Pt5Cu3 (P4/mmm)

Pt5Cu3 was modelled from Au5Cu3 (P4/mmm) by replacing Au by Pt.

r2SCAN: meta-GGA DFT, gave the structure
HSEsol: hybrid DFT, relaxed for itself
PBEsol: plane-wave DFT, relaxed for itself
r2SCAN+SOC: meta-GGA DFT, relaxed for itself

Computing times, on virtual CPUs of a shared AMD EPYC server
Method | k-points | One run
r2SCAN | 13×13×3 | 49 s on 1 CPU
PBEsol | 13×13×3 | 39 s on 1 CPU
r2SCAN+SOC | 13×13×3 | 58 s on 2 CPUs
HSEsol | 11×11×3 | 31 s on 8 CPUs
One run is the wall time to compute the 8-atom cell from scratch, at fixed geometry with those k-points, plus any analysis of its bands, orbitals and charges, which differs between methods.

HSEsol tends to make a metal's bands too wide and its moments too large, so a GGA is often nearer to measurement. HSEsol is HSE06's screened hybrid on PBEsol in place of PBE. The density of states is a broadened average over interpolated bands, and can be 20% or more from the value at the Fermi level itself.

Property | r2SCAN | HSEsol | PBEsol | r2SCAN+SOC
Formation energy (eV/atom) | −0.120 | n/a | −0.091 | −0.111
Volume per atom (Å³) | 13.92 | 13.60 | 13.70 | 13.92
Bulk modulus (GPa) | 228 | n/a | 241 | n/a
Density of states at E_F (states/eV per atom) | 1.10 | 0.70 | 1.18 | 0.98
Shear modulus (GPa) | 67 | n/a | 73 | n/a
Debye temperature from elasticity (K) | 273 | n/a | 285 | n/a
Highest phonon at Γ (cm⁻¹) | n/a | n/a | 237 | n/a

It has no band gap in r2SCAN, and the states at the Fermi level are mainly Pt d. It has none in HSEsol either.

At 0 K, PBEsol finds no imaginary vibration at the zone centre.

{"space_group": "P4/mmm (No. 123)", "abc_angstrom": [2.74, 2.74, 14.833], "angles": [90, 90, 90], "sites": [["Cu", "1a", 0, 0, 0], ["Cu", "2h", 0.5, 0.5, 0.3793], ["Pt", "1b", 0, 0, 0.5], ["Pt", "2g", 0, 0, 0.2581], ["Pt", "2h", 0.5, 0.5, 0.1211]]}